Relaxed structures: WTiN2

Films of WTiN2 with (10-10) faces were cut to different thicknesses. Each has the bulk's composition, and bare surfaces. The in-plane lattice was held at the bulk's, and all atoms relaxed.

WTiN2 (P-3m1), relaxed in PBE (GPAW):
{"group": "P-3m1", "cell": {"a": 2.855, "c": 5.635}, "sites": [["N", "2d", "1/3", "2/3", 0.7559], ["Ti", "1a", 0, 0, 0], ["W", "1b", 0, 0, 0.5]]}

The (10-10) surface of WTiN2 (P-3m1), 4.9 Å film, relaxed in PBE (GPAW):
8
Lattice="2.8546 0 0 0 5.6353 0 0 0 17.1243" pbc="T T F"
N 0 4.207 6.721
Ti 1.427 5.48 7.226
W 1.427 2.817 7.458
N 0 1.314 7.922
N 1.427 4.321 9.202
W 0 2.818 9.667
Ti 0 0.156 9.898
N 1.427 1.428 10.403

The (10-10) surface of WTiN2 (P-3m1), 7.4 Å film, relaxed in PBE (GPAW):
12
Lattice="2.8546 0 0 0 5.6353 0 0 0 19.5989" pbc="T T F"
N 0 4.146 6.706
Ti 1.427 5.457 7.233
W 1.427 2.814 7.474
N 0 1.328 8.021
N 1.427 4.301 9.004
Ti 0 0 9.799
W 0 2.818 9.799
N 1.427 1.335 10.594
N 0 4.308 11.578
W 1.427 2.821 12.125
Ti 1.427 0.179 12.366
N 0 1.489 12.892

The (10-10) surface of WTiN2 (P-3m1), 9.9 Å film, relaxed in PBE (GPAW):
16
Lattice="2.8546 0 0 0 5.6353 0 0 0 22.0735" pbc="T T F"
N 0 3.025 6.83
N 0 0.26 7.171
Ti 1.427 4.468 7.2
W 1.427 1.699 7.512
N 1.427 4.237 9.147
Ti 0 0.05 9.542
W 0 2.82 9.919
N 1.427 1.332 10.581
N 0 4.304 11.492
W 1.427 2.815 12.154
Ti 1.427 5.586 12.531
N 0 1.398 12.926
W 0 3.936 14.561
Ti 0 1.167 14.874
N 1.427 5.375 14.903
N 1.427 2.61 15.243
